Crystal record: K3AuS2 (R-3c)

K3AuS2 was built from K3AuSe2 (R-3c) by replacing Se by S.

The DFT code relaxed the cell in r2SCAN, with the DFT code's soft PAW datasets, plane waves to 500 eV, Gaussian smearing of 0.02 eV. That geometry also served for the hybrid HSE06. A copy was also relaxed with PBEsol.

Computing times, on virtual CPUs of a shared AMD EPYC server
Method | k-points | One run
r2SCAN | 4×4×4 | 51 s on 1 CPU
PBEsol | 4×4×4 | 26 s on 1 CPU
r2SCAN+D3(BJ)-ATM | 4×4×4 | 28 s on 1 CPU
HSE06 | 2×2×2 | 40 s on 1 CPU
DSH | 2×2×2 | 67 s on 1 CPU
One run is the wall time to compute the 12-atom cell from scratch, at fixed geometry with those k-points, plus any analysis of its bands, orbitals and charges, which differs between methods. One run of DSH leaves out the run for its permittivity.

The formation energy's elemental references include the S8 molecule.

Band gap (eV): r2SCAN gives 2.87, HSE06 gives 3.50, PBEsol gives 2.49
Formation energy (eV/atom): r2SCAN gives −1.147, PBEsol gives −0.973
Volume per atom (Å³): r2SCAN gives 31.59, PBEsol gives 30.88
Mean static permittivity: r2SCAN gives 6.2, PBEsol gives 6.8
Bulk modulus (GPa): PBEsol gives 22
Harmonic-mean electron mass (m_e): r2SCAN gives 0.544, PBEsol gives 0.528

In r2SCAN the gap is indirect; the valence edge is mainly S p. The hybrid DSH in a DFT program disagrees on the band gap, giving 4.79 eV.

At 0 K, r2SCAN finds no imaginary vibration at the zone centre.

The crystal is trigonal (R-3c). Its primitive cell in POSCAR format:
K3AuS2
1.0
4.3111 2.489 5.8873
-4.3111 2.489 5.8873
0 -4.978 5.8873
K S Au
6 4 2
Direct
0.534 0.966 0.25
0.466 0.034 0.75
0.25 0.534 0.966
0.75 0.466 0.034
0.966 0.25 0.534
0.034 0.75 0.466
0.1312 0.1312 0.1312
0.8688 0.8688 0.8688
0.3688 0.3688 0.3688
0.6312 0.6312 0.6312
0 0 0
0.5 0.5 0.5